Relaxed structures: Al2TeSe

In a sheet of Al2TeSe, a fraction x of the Se atoms was replaced by S. Every composition used one cell of 16 atoms with 4 of these sites, and the atoms and the in-plane lattice relaxed.

A sheet of Al8Te4Se3S, relaxed in r2SCAN (VASP):
16
Lattice="7.811 0 0 -3.9055 6.7645 0 0 0 18.0039" pbc="T T F"
Se 5.858 1.129 6.509
Se -0.001 4.509 6.509
Se 3.907 4.509 6.509
S 1.953 1.127 6.655
Al 0.043 2.23 7.569
Al 3.863 2.23 7.569
Al 1.953 5.637 7.566
Al -1.953 5.686 7.569
Al 0.013 2.247 10.14
Al 3.892 2.247 10.14
Al 1.953 5.637 10.134
Al -1.953 5.652 10.14
Te 1.953 1.127 11.517
Te 5.858 1.13 11.478
Te -0.002 4.509 11.478
Te 3.907 4.509 11.478

A sheet of Al8Te4Se3S, relaxed in PBEsol (GPAW):
16
Lattice="7.7345 0 0 -3.8673 6.6983 0 0 0 18.0039" pbc="T T F"
Se 5.801 1.119 6.474
Se -0.002 4.464 6.474
Se 3.87 4.464 6.474
S 1.934 1.116 6.612
Al 0.044 2.207 7.572
Al 3.823 2.207 7.572
Al -1.934 5.632 7.572
Al 1.934 5.582 7.571
Al 0.018 2.222 10.142
Al 3.849 2.222 10.142
Al -1.934 5.603 10.142
Al 1.934 5.582 10.135
Te 5.801 1.12 11.507
Te -0.003 4.464 11.507
Te 3.87 4.464 11.507
Te 1.934 1.116 11.557

A sheet of Al4Te2SeS, relaxed in r2SCAN (VASP):
16
Lattice="7.7641 -0.0008 0 -3.8827 6.7251 0 0 0 17.974" pbc="T T F"
Se 1.941 1.12 6.48
Se -0.001 4.483 6.48
S 5.821 1.119 6.629
S 3.88 4.482 6.629
Al -0.043 2.217 7.54
Al 3.922 2.264 7.543
Al -1.984 5.579 7.54
Al 1.981 5.627 7.543
Al -0.012 2.235 10.109
Al 3.896 2.249 10.116
Al -1.954 5.597 10.109
Al 1.955 5.612 10.116
Te 1.944 1.122 11.454
Te 5.822 1.12 11.492
Te 0.002 4.485 11.454
Te 3.881 4.482 11.492

A sheet of Al8Te4SeS3, relaxed in r2SCAN (VASP):
16
Lattice="7.7184 0 0 -3.8592 6.6843 0 0 0 17.944" pbc="T T F"
Se 1.93 1.114 6.451
S 5.789 1.114 6.602
S 0 4.456 6.602
S 3.859 4.456 6.602
Al -0.04 2.251 7.514
Al 3.899 2.251 7.514
Al -1.93 5.524 7.514
Al 1.93 5.57 7.517
Al -0.013 2.236 10.085
Al 3.872 2.236 10.085
Al -1.93 5.555 10.085
Al 1.93 5.57 10.092
Te 1.93 1.114 11.43
Te 5.789 1.112 11.467
Te 0.002 4.457 11.467
Te 3.858 4.457 11.467

A sheet of Al8Te4SeS3, relaxed in PBEsol (GPAW):
16
Lattice="7.6448 0 0 -3.8224 6.6206 0 0 0 17.944" pbc="T T F"
Se 1.911 1.103 6.422
S 5.734 1.102 6.564
S 0.002 4.415 6.564
S 3.821 4.415 6.564
Al -0.041 2.231 7.517
Al 3.864 2.231 7.517
Al -1.911 5.469 7.517
Al 1.911 5.517 7.518
Al -0.019 2.218 10.086
Al 3.841 2.218 10.086
Al -1.911 5.495 10.086
Al 1.911 5.517 10.093
Te 1.911 1.103 11.451
Te 5.734 1.1 11.502
Te 0.003 4.415 11.502
Te 3.82 4.415 11.502
